Ba3CaLa2N4 (Pm)

This crystal was modelled from Ca2LaN2 (R-3m) by replacing 75% of the Ca by Ba in an ordered pattern.

Method
Structure relaxed by r2SCAN+D3(BJ) in the program VASP. Relaxed separately: rev-vdW-DF2 (VASP) and vdW-DF2 (VASP).

Computing times, on virtual CPUs of a shared Intel Xeon server
Method | k-points | One run
r2SCAN+D3(BJ) (VASP) | 9×5×3 | 5.7 min on 8 CPUs
rev-vdW-DF2 (VASP) | 9×5×3 | 2.4 min on 8 CPUs
vdW-DF2 (VASP) | 9×5×3 | 2.6 min on 12 CPUs
One run is the wall time to compute the 10-atom cell from scratch, at fixed geometry with those k-points, plus any analysis of its bands, orbitals and charges, which differs between methods.

vdW-DF2 is the second nonlocal van der Waals functional, made for molecules. The density of states is a broadened average over interpolated bands, and can be 20% or more from the value at the Fermi level itself.

Structure
The crystal is monoclinic (Pm). Its primitive cell in extended XYZ format, in Å:
10
Lattice="-1.8922 3.2774 0 -5.6885 -3.2842 0.01 1.8832 1.0872 10.3454" pbc="T T T"
N -5.699 -1.105 1.471
N -1.889 -1.091 1.492
N -0.061 2.15 8.825
N -1.863 -1.076 8.819
Ca -0.02 -0.011 7.608
Ba -3.785 0 7.263
Ba -3.807 -2.198 2.987
Ba -1.875 1.102 3.033
La 1.874 1.082 10.303
La -1.906 1.085 10.317

Properties
Method | Formation energy (eV/atom) | Volume per atom (Å³) | Density of states within 0.4 eV of E_F (states/eV per atom)
r2SCAN+D3(BJ) | −1.072 | 25.72 | 0.29
rev-vdW-DF2 | −0.983 | 25.51 | 0.32
vdW-DF2 | −0.976 | 27.66 | 0.33

It has no band gap in r2SCAN+D3(BJ).

Stability
Its r2SCAN+D3(BJ) energy of mixing from Ca2LaN2 and Ba2LaN2 in the R-3m structure is +8 meV/atom.